Crystal record: AgCuSnSe3 (Cm)

The starting structure is that of Cu2GeSe3 (Imm2), with Ge replaced by Sn and half of the Cu replaced by Ag in one ordered arrangement.

Method
Structure relaxed by PBEsol in the program GPAW. Relaxed separately: the machine-learned potential PET-MAD-S 1.6.

Computing times, on virtual CPUs of a shared server
Method | k-points | One run
PBEsol (GPAW) | 9×9×7 | 2.6 min on 6 CPUs
PET-MAD-S 1.6 | n/a | under 1 s on 1 CPU
One run is the wall time to compute the 6-atom cell from scratch, at fixed geometry with those k-points, plus any analysis of its bands, orbitals and charges, which differs between methods.

The density of states is a broadened average over interpolated bands, and can be 20% or more from the value at the Fermi level itself. The orbitals' densities at the program's own Fermi level add up to more than the PBEsol density of states. Two such values in three are over 10% too low, and some by half.

Structure
The crystal is monoclinic (Cm). Its primitive cell in extended XYZ format, in Å:
6
Lattice="6.8018 -2.0727 0.0067 6.8018 2.0727 0.0067 -2.4747 0 5.2732" pbc="T T T"
Cu 11.06 0 0.558
Se 3.778 0 1.603
Se 7.521 0 3.697
Se 13.423 0 0.037
Ag 1.246 0 2.217
Sn 4.987 0 3.863

Stability
At 0 K, PET-MAD-S 1.6 finds no imaginary vibration in a supercell of 48 atoms.

Properties
Property | PBEsol | PET-MAD-S 1.6
Formation energy (eV/atom) | −0.226 | −0.313
Volume per atom (Å³) | 24.79 | 25.50
Bulk modulus (GPa) | n/a | 53
Density of states at E_F (states/eV per atom) | 0.09 | n/a

It has no band gap in PBEsol, and the states at the Fermi level are mainly Se p and Cu d.